Computed properties of La2PtAlPb2 (Imm2)

La2PtAlPb2 was built from La2PtAlSi2 (Imm2; itself made from LaAlSi by substitution) by replacing Si by Pb.

VASP relaxed the cell in PBE, with PBE PAW potentials (Al, La, Pt, Pb_d), a 500 eV cutoff, Gaussian smearing of 0.1 eV. That geometry also served for r2SCAN (VASP). A copy was also relaxed with the machine-learned potential PET-OMAD-S.

Computing times, on virtual CPUs of a shared server
Method | k-points | One run
PBE (VASP) | 8×8×8 | 3.7 min on 4 CPUs
r2SCAN (VASP) | 8×8×8 | 5.5 min on 8 CPUs
PET-OMAD-S | n/a | under 1 s on 1 CPU
One run is the wall time to compute the 6-atom cell from scratch, at fixed geometry with those k-points, plus any analysis of its bands, orbitals and charges, which differs between methods.

A machine-learned potential finds that this structure, once disturbed, distorts and gains at least 31 meV per atom. The density of states is a broadened average over interpolated bands, and can be 20% or more from the value at the Fermi level itself.

Formation energy (eV/atom): PBE gives −0.549, PET-OMAD-S gives −0.549
Volume per atom (Å³): PBE gives 28.07, PET-OMAD-S gives 27.20
Density of states at E_F (states/eV per atom): PBE gives 0.67, r2SCAN gives 0.58
Highest phonon at Γ (cm⁻¹): PET-OMAD-S gives 316

It has no band gap in PBE.

At 0 K, local-orbital PBE in the program CP2K finds it unstable, with imaginary vibration at the zone centre (down to 62i cm⁻¹).

data_La2PtAlPb2
_symmetry_space_group_name_H-M 'Imm2'
_symmetry_Int_Tables_number 44
_cell_length_a 4.45
_cell_length_b 4.479
_cell_length_c 16.899
_cell_angle_alpha 90
_cell_angle_beta 90
_cell_angle_gamma 90
loop_
_atom_site_label
_atom_site_fract_x
_atom_site_fract_y
_atom_site_fract_z
Al1 0.5 0 0.2042
Pb1 0.5 0 0.0442
Pb2 0 0 0.7906
La1 0 0.5 0.1232
La2 0 0 0.3877
Pt1 0 0 0.9501